Monoclinic Nb2Br7Cl from first principles

This crystal was modelled from NbCl4 (C2/m) by replacing 87.5% of the Cl by Br in an ordered pattern.

The geometry is from PBE+D3(BJ) (420 eV cutoff) under symmetry constraints. Single-point runs followed with the hybrid HSE06+D3(BJ)-ATM. Values from the machine-learned potential PET-MAD-S 1.6+D3(BJ) follow a separate relaxation.

Computing times, on virtual CPUs of a shared Intel Xeon (Granite Rapids) server
Method | k-points | One run
PBE+D3(BJ) | 5×5×5 | 2.8 min on 1 CPU
r2SCAN+D3(BJ)-ATM | 5×5×5 | 2 min on 1 CPU
HSE06+D3(BJ)-ATM | 3×3×3 | 6.6 min on 2 CPUs
PET-MAD-S 1.6+D3(BJ) | n/a | under 1 s on 1 CPU
One run is the wall time to compute the 10-atom cell from scratch, at fixed geometry with those k-points, plus any analysis of its bands, orbitals and charges, which differs between methods.

The formation energy's elemental references include the Br2 molecule.

The crystal is monoclinic (Cm). Its primitive cell in POSCAR format:
Nb2Br7Cl
1.0
6.1615 -3.5371 -0.0899
6.1615 3.5371 -0.0899
-5.6623 0 6.5793
Cl Br Nb
1 7 2
Direct
0.3247 0.3247 0.8603
0.6931 0.6931 0.1554
0.2169 0.2169 0.1714
0.7777 0.7777 0.8226
0.7889 0.2798 0.3141
0.7145 0.2075 0.6823
0.2075 0.7145 0.6823
0.2798 0.7889 0.3141
0.2183 0.7786 0.9987
0.7786 0.2183 0.9987

Property | Method and value
Band gap (eV) | PBE+D3(BJ) gives 0.79, HSE06+D3(BJ)-ATM gives 1.75
Formation energy (eV/atom) | PBE+D3(BJ) gives −1.157, PET-MAD-S 1.6+D3(BJ) gives −1.307
Volume per atom (Å³) | PBE+D3(BJ) gives 28.32, PET-MAD-S 1.6+D3(BJ) gives 28.51
Bulk modulus (GPa) | PBE+D3(BJ) gives 16, PET-MAD-S 1.6+D3(BJ) gives 17

In PBE+D3(BJ) the gap is nearly direct; the valence edge is mainly Nb d; the conduction edge is mainly Nb d.

At 0 K, PBE+D3(BJ) finds no imaginary vibration at the zone centre. Its PBE+D3(BJ) energy of mixing from NbCl4 and NbBr4 in the C2/m structure is +6 meV/atom.